Trigonal MgZn3In4As4Se4 from first principles

This crystal was built from ZnInAsSe (R3m) by replacing 25% of the Zn by Mg in an ordered pattern.

Method
HSE06: hybrid DFT (VASP), gave the structure
r2SCAN: meta-GGA DFT (VASP), relaxed for itself
PET-OMat-S: machine-learned potential, relaxed for itself

Computing times, on virtual CPUs of a shared AMD EPYC server
Method | k-points | One run
HSE06 (VASP) | 2×2×2 | 6.5 min on 12 CPUs
r2SCAN (VASP) | 4×4×4 | 4.5 min on 12 CPUs
CAM-B3LYP (VASP) | 2×2×2 | 5.5 min on 16 CPUs
PET-OMat-S | n/a | under 1 s on 1 CPU
One run is the wall time to compute the 16-atom cell from scratch, at fixed geometry with those k-points, plus any analysis of its bands, orbitals and charges, which differs between methods. Semilocal runs correct the energies, forces and stresses of HSE06 (VASP) for a coarse k-mesh, and a single run's time leaves them out.

The HSE06 k-mesh is coarse, which can put its gap about 0.05 eV off.

Properties
Band gap (eV): HSE06 gives 1.09, r2SCAN gives 0.72
Formation energy (eV/atom): HSE06 gives −0.639, r2SCAN gives −0.644, PET-OMat-S gives −0.494
Volume per atom (Å³): HSE06 gives 26.41, r2SCAN gives 26.26, PET-OMat-S gives 27.29
Bulk modulus (GPa): PET-OMat-S gives 49

In HSE06 the gap is direct in this ordered cell; the valence edge is mainly As p; the conduction edge is mainly In s, As s and Zn s. CAM-B3LYP typically makes a semiconductor's gap 2.5 eV too wide. The hybrid CAM-B3LYP in the program VASP disagrees on the band gap, giving 3.48 eV. PBEsol in the program VASP disagrees on the band gap, giving 0.18 eV.

Stability
At 0 K, PET-OMat-S finds no imaginary vibration at the zone centre.

Structure
The crystal is trigonal (R3m). Its primitive cell in extended XYZ format, in Å:
16
Lattice="0 -4.8748 -6.8443 4.2217 -2.4374 6.8443 -4.2217 -2.4374 6.8443" pbc="T T T"
Mg 0 -4.875 13.59
Zn 0 -7.314 0.024
Zn -2.112 -3.655 0.024
Zn 2.112 -3.655 0.024
As 0 -4.875 -4.375
As 0 -7.317 2.483
As -2.115 -3.654 2.483
As 2.115 -3.654 2.483
Se 2.051 -6.059 -0.824
Se -2.051 -6.059 -0.824
Se 0 -4.875 6.043
Se 0 -2.506 -0.824
In -2.128 -3.646 10.203
In 2.128 -3.646 10.203
In 0 -4.875 3.364
In 0 -7.332 10.203